Relaxed structures: GeSi3O8

Biaxial strain was applied to GeSi3O8 in the (010) plane. Positive strain is tensile. Indices refer to the conventional cell of the ordered crystal (C2/m). On the tetragonal axes of the simpler crystal in which Si and Ge aren't told apart, (010) is of the type {001}. The atoms and the rest of the lattice relaxed, so that the only stress is the imposed one.

GeSi3O8 (C2/m), +0.75% biaxial strain in the (010) plane, relaxed in PBE (Quantum ESPRESSO):
{"group": "C2/m", "cell": {"a": 8.644, "b": 5.475, "c": 4.333, "beta": 90.5}, "sites": [["Ge", "2c", 0, 0, 0.5], ["O", "4i", 0.1548, 0, 0.1768], ["O", "4i", 0.1566, 0.5, 0.1969], ["O", "8j", 0.0985, 0.2624, 0.6965], ["Si", "2d", 0, 0.5, 0.5], ["Si", "4e", 0.25, 0.25, 0]]}

GeSi3O8 (C2/m), +1.5% biaxial strain in the (010) plane, relaxed in PBE (Quantum ESPRESSO):
{"group": "C2/m", "cell": {"a": 8.708, "b": 5.454, "c": 4.365, "beta": 90.5}, "sites": [["Ge", "2c", 0, 0, 0.5], ["O", "4i", 0.1553, 0, 0.1762], ["O", "4i", 0.1572, 0.5, 0.1956], ["O", "8j", 0.0981, 0.2625, 0.6956], ["Si", "2d", 0, 0.5, 0.5], ["Si", "4e", 0.25, 0.25, 0]]}

GeSi3O8 (C2/m), +2.25% biaxial strain in the (010) plane, relaxed in PBE (Quantum ESPRESSO):
{"group": "C2/m", "cell": {"a": 8.773, "b": 5.435, "c": 4.397, "beta": 90.5}, "sites": [["Ge", "2c", 0, 0, 0.5], ["O", "4i", 0.1557, 0, 0.1756], ["O", "4i", 0.1578, 0.5, 0.1942], ["O", "8j", 0.0976, 0.2626, 0.6946], ["Si", "2d", 0, 0.5, 0.5], ["Si", "4e", 0.25, 0.25, 0]]}

GeSi3O8 (C2/m), +2.25% biaxial strain in the (010) plane, other dimensions held, relaxed in PBE (Quantum ESPRESSO):
{"group": "C2/m", "cell": {"a": 8.773, "b": 5.493, "c": 4.397, "beta": 90.5}, "sites": [["Ge", "2c", 0, 0, 0.5], ["O", "4i", 0.1558, 0, 0.1755], ["O", "4i", 0.1578, 0.5, 0.1944], ["O", "8j", 0.0975, 0.2625, 0.6946], ["Si", "2d", 0, 0.5, 0.5], ["Si", "4e", 0.25, 0.25, 0]]}
